Computed properties of Al3AsPSb (C2221)

Al3AsPSb was built from Al3As2Sb (I-4m2; itself made from AlAs by substitution) by replacing 50% of the As by P in an ordered pattern.

Method
Structure relaxed by PBEsol in the program VASP. Also run on that structure: the hybrid PBE0 (VASP). Relaxed separately: the machine-learned potential PET-OMat-S.

Computing times, on virtual CPUs of a shared Intel Xeon server
Method | k-points | One run
PBEsol (VASP) | 5×5×5 | 1.8 min on 1 CPU
r2SCAN (VASP) | 5×5×5 | 2.8 min on 2 CPUs
PBE0 (VASP) | 3×3×3 | 2.2 min on 4 CPUs
PET-OMat-S | n/a | under 1 s on 1 CPU
One run is the wall time to compute the 12-atom cell from scratch, at fixed geometry with those k-points, plus any analysis of its bands, orbitals and charges, which differs between methods.

The formation energy's elemental references include orthorhombic P. The hardness isn't simulated, but is estimated as 0.151 times the shear modulus, by Teter's empirical rule. In tests on known covalent crystals, that was typically within 20% of the measured hardness, and at times 50% off. It leaves out the hardening of real samples by alloying, dopants and other defects.

Structure
{"space_group": "C2221 (No. 20)", "abc_angstrom": [5.772, 17.288, 5.771], "angles": [90, 90, 90], "sites": [["Al", "8c", 0.2558, 0.3445, 0.4899], ["Al", "4a", 0.7586, 0, 0], ["P", "4b", 0, 0.0766, 0.75], ["As", "4b", 0, 0.5786, 0.25], ["Sb", "4b", 0, 0.2488, 0.25]]}

Stability
At 0 K, PBEsol finds no imaginary vibration at the zone centre.

Properties
Property | Method and value
Band gap (eV) | PBEsol gives 0.98, PBE0 gives 2.37
Formation energy (eV/atom) | PBEsol gives −0.331, PET-OMat-S gives −0.377
Volume per atom (Å³) | PBEsol gives 24.00, PET-OMat-S gives 24.63
Bulk modulus (GPa) | PBEsol gives 69, PET-OMat-S gives 64
Vickers hardness estimate (GPa) | PBEsol gives 5.5, PET-OMat-S gives 5.4
Harmonic-mean hole mass (m_e) | PBEsol gives 0.24

In PBEsol the gap is direct in this ordered cell.